Tetragonal ScZr2Al from first principles

The starting structure is a calculated one from the Alexandria database (agm003169448).

Structure relaxed by r2SCAN in our DFT code. Relaxed separately: the hybrid HSE06 (our DFT code).

Computing times, on virtual CPUs of a shared Intel Xeon server
Method | k-points | One run
r2SCAN (our DFT code) | 11×11×11 | 97 s on 1 CPU
SCAN (GPAW) | 11×11×11 | not given
HSE06 (our DFT code) | 9×9×9 | 64 s on 6 CPUs
M06-SX (VASP) | 10×10×10 | not given
One run is the wall time to compute the 4-atom cell from scratch, at fixed geometry with those k-points, plus any analysis of its bands, orbitals and charges, which differs between methods. M06-SX (VASP) takes its exact exchange from every second k-point along each axis.

The plasma energy is the unscreened one, from the bands' slopes on the Fermi surface, which was sampled on a fine grid of its own, and not on the k-mesh. It is not the plasmon's energy, which is shifted by transitions between bands. Among metals that have been measured, Drude fits to optical data mostly come within 10% of such values for simple and noble metals. They are up to about 40% lower for transition metals and their compounds, and lower still for strongly correlated ones. The mean over directions is a root mean square. The resistivity is only the part that phonons cause in a perfect, ordered crystal, by the Boltzmann equation with harmonic phonons and no thermal expansion. In tests, half of 74 compounds measured 1.1 to 2 times r2SCAN's value, or 1.2 to 2.1 times PBEsol's, in part from their defects. A quarter measured more, carbides often several times as much, and a few about a third less than was computed. The mean over directions is the inverse of the mean conductivity, and is near a polycrystal's value. HSE06 tends to make a metal's bands too wide and its moments too large, so a GGA is often nearer to measurement.

The crystal is tetragonal (I-4m2). Its primitive cell in fractional coordinates:
a, b, c = 5.476, 5.476, 5.476 Å; α, β, γ = 133.68°, 133.68°, 67.59°
Al 0.75 0.25 0.5
Sc 0 0 0
Zr 0.5 0.5 0
Zr 0.25 0.75 0.5

Property | Method and value
Formation energy (eV/atom) | r2SCAN gives −0.272, HSE06 gives −0.248
Volume per atom (Å³) | r2SCAN gives 21.11, HSE06 gives 21.21
Resistivity from phonons at 300 K (mean over directions), in μΩ cm | r2SCAN gives 75.2
Drude plasma energy (mean over directions), in eV | r2SCAN gives 2.28

It has no band gap in r2SCAN, and the states at the Fermi level are mainly Zr d and Sc d. It has none in HSE06 or M06-SX either.

At 0 K, r2SCAN finds no imaginary vibration in a supercell of 256 atoms.